Relaxed structures: AlIn2GaAs4

In AlIn2GaAs4, one In atom in 8 was replaced by Si, Fe or Ge. All runs used one cell of 32 atoms, in which the atoms and the lattice relaxed.

Si substituting for In in AlIn2GaAs4 (P-42m), 1 in 8, relaxed in r2SCAN (VASP):
{"group": "I222", "cell": {"a": 11.692, "b": 11.747, "c": 11.752}, "sites": [["Al", "8k", 0.2474, 0.2462, 0.4965], ["As", "8k", 0.1153, 0.1243, 0.6158], ["As", "8k", 0.1237, 0.3631, 0.8731], ["As", "8k", 0.127, 0.3654, 0.3736], ["As", "8k", 0.1285, 0.1376, 0.1224], ["Ga", "8k", 0.0034, 0.2471, 0.2515], ["In", "2a", 0, 0, 0], ["In", "2b", 0, 0.5, 0.5], ["In", "2d", 0, 0.5, 0], ["In", "8k", 0.2481, 0.0023, 0.2519], ["Si", "2c", 0, 0, 0.5]]}

Si substituting for In in AlIn2GaAs4 (P-42m), 1 in 8, relaxed in PBEsol (VASP):
{"group": "I222", "cell": {"a": 11.696, "b": 11.721, "c": 11.739}, "sites": [["Al", "8k", 0.2474, 0.2461, 0.4966], ["As", "8k", 0.1154, 0.1245, 0.6163], ["As", "8k", 0.1232, 0.3632, 0.8728], ["As", "8k", 0.1269, 0.3658, 0.3734], ["As", "8k", 0.1282, 0.1373, 0.1226], ["Ga", "8k", 0.0035, 0.2471, 0.2516], ["In", "2a", 0, 0, 0], ["In", "2b", 0, 0.5, 0.5], ["In", "2d", 0, 0.5, 0], ["In", "8k", 0.248, 0.0023, 0.252], ["Si", "2c", 0, 0, 0.5]]}

Fe substituting for In in AlIn2GaAs4 (P-42m), 1 in 8, spin-polarized, relaxed in r2SCAN (VASP):
{"group": "I222", "cell": {"a": 11.676, "b": 11.681, "c": 11.786}, "sites": [["Al", "8k", 0, 0.2519, 0.7482], ["As", "8k", 0.116, 0.3837, 0.3714], ["As", "8k", 0.1248, 0.1262, 0.1361], ["As", "8k", 0.1257, 0.1252, 0.6362], ["As", "8k", 0.1261, 0.3735, 0.8653], ["Fe", "2b", 0, 0.5, 0.5], ["Ga", "8k", 0.2482, 0.4998, 0.7483], ["In", "2a", 0, 0, 0], ["In", "2c", 0, 0, 0.5], ["In", "2d", 0, 0.5, 0], ["In", "8k", 0.2468, 0.2531, 0.4994]]}

Fe substituting for In in AlIn2GaAs4 (P-42m), 1 in 8, spin-polarized, relaxed in PBEsol (VASP):
{"group": "I222", "cell": {"a": 11.627, "b": 11.636, "c": 11.765}, "sites": [["Al", "8k", 0.0007, 0.2524, 0.2518], ["As", "8k", 0.1126, 0.3872, 0.3732], ["As", "8k", 0.1257, 0.1253, 0.636], ["As", "8k", 0.1258, 0.1256, 0.1358], ["As", "8k", 0.1269, 0.3731, 0.8659], ["Fe", "2b", 0, 0.5, 0.5], ["Ga", "8k", 0.2472, 0.4992, 0.252], ["In", "2a", 0, 0, 0], ["In", "2c", 0, 0, 0.5], ["In", "2d", 0, 0.5, 0], ["In", "8k", 0.2448, 0.2548, 0.4988]]}

Ge substituting for In in AlIn2GaAs4 (P-42m), 1 in 8, relaxed in r2SCAN (VASP):
{"group": "I222", "cell": {"a": 11.725, "b": 11.741, "c": 11.816}, "sites": [["Al", "8k", 0.2488, 0.0014, 0.7485], ["As", "8k", 0.1206, 0.1209, 0.3688], ["As", "8k", 0.1246, 0.3743, 0.136], ["As", "8k", 0.1262, 0.1255, 0.8652], ["As", "8k", 0.1265, 0.376, 0.6362], ["Ga", "8k", 0.0017, 0.2491, 0.749], ["Ge", "2c", 0, 0, 0.5], ["In", "2a", 0, 0, 0], ["In", "2b", 0, 0.5, 0.5], ["In", "2d", 0, 0.5, 0], ["In", "8k", 0.2487, 0.2487, 0.5009]]}

Ge substituting for In in AlIn2GaAs4 (P-42m), 1 in 8, relaxed in PBEsol (VASP):
{"group": "I222", "cell": {"a": 11.718, "b": 11.727, "c": 11.777}, "sites": [["Al", "8k", 0.2487, 0.0018, 0.7481], ["As", "8k", 0.1201, 0.1208, 0.3697], ["As", "8k", 0.124, 0.3737, 0.1361], ["As", "8k", 0.1261, 0.1258, 0.8655], ["As", "8k", 0.1266, 0.3761, 0.6361], ["Ga", "8k", 0.0022, 0.2489, 0.7486], ["Ge", "2c", 0, 0, 0.5], ["In", "2a", 0, 0, 0], ["In", "2b", 0, 0.5, 0.5], ["In", "2d", 0, 0.5, 0], ["In", "8k", 0.2488, 0.2487, 0.5013]]}
